Relaxed structures: WC

In WC, every C atom was replaced by N, Si or Ge. Each began in the structure of WC, and the atoms and the lattice relaxed within its symmetry.

WC (P-6m2), relaxed in AM05 (SIESTA):
{"group": "P-6m2", "cell": {"a": 2.9, "c": 2.829}, "sites": [["C", "1f", "2/3", "1/3", 0.5], ["W", "1a", 0, 0, 0]]}

WSi (P-6m2), relaxed in AM05 (SIESTA):
{"group": "P-6m2", "cell": {"a": 3.092, "c": 3.525}, "sites": [["Si", "1f", "2/3", "1/3", 0.5], ["W", "1a", 0, 0, 0]]}

WGe (P-6m2), relaxed in AM05 (SIESTA):
{"group": "P-6m2", "cell": {"a": 3.155, "c": 3.623}, "sites": [["Ge", "1f", "2/3", "1/3", 0.5], ["W", "1a", 0, 0, 0]]}

WN (P-6m2), held on the lattice of WC, relaxed in AM05 (SIESTA):
{"group": "P-6m2", "cell": {"a": 2.899, "c": 2.829}, "sites": [["N", "1f", "2/3", "1/3", 0.5], ["W", "1a", 0, 0, 0]]}
